P3S3O2 (I4/mmm)

This crystal was built from Bi3S3O2 (I4/mmm) by replacing Bi by P.

Method
Structure relaxed by r2SCAN+D3(BJ) in the program VASP. Relaxed separately: rev-vdW-DF2 (VASP).

Computing times, on virtual CPUs of a shared Intel Xeon server
Method | k-points | One run
r2SCAN+D3(BJ) (VASP) | 8×8×8 | 2.9 min on 6 CPUs
rev-vdW-DF2 (VASP) | 8×8×8 | 1.9 min on 6 CPUs
TASK (VASP) | 8×8×8 | 4.7 min on 2 CPUs
One run is the wall time to compute the 16-atom cell from scratch, at fixed geometry with those k-points, plus any analysis of its bands, orbitals and charges, which differs between methods.

A machine-learned potential finds that this structure, once disturbed, distorts and gains at least 368 meV per atom. The formation energy's elemental references include orthorhombic P and the S8 molecule.

Properties
Method | Formation energy (eV/atom) | Volume per atom (Å³)
r2SCAN+D3(BJ) | −0.161 | 14.18
rev-vdW-DF2 | −0.299 | 14.45

It has no band gap in r2SCAN+D3(BJ). The machine-learned potential SevenNet-0+D3(BJ) has no result, as it relaxes the crystal to another structure.

Structure
data_P3S3O2
_symmetry_space_group_name_H-M 'I4/mmm'
_symmetry_Int_Tables_number 139
_cell_length_a 3.426
_cell_length_b 3.426
_cell_length_c 38.663
_cell_angle_alpha 90
_cell_angle_beta 90
_cell_angle_gamma 90
loop_
_atom_site_label
_atom_site_fract_x
_atom_site_fract_y
_atom_site_fract_z
O1 0 0.5 0.0869
S1 0 0 0.1483
S2 0 0 0.2888
S3 0 0 0.474
P1 0 0 0.0589
P2 0 0 0.2021
P3 0 0 0.3853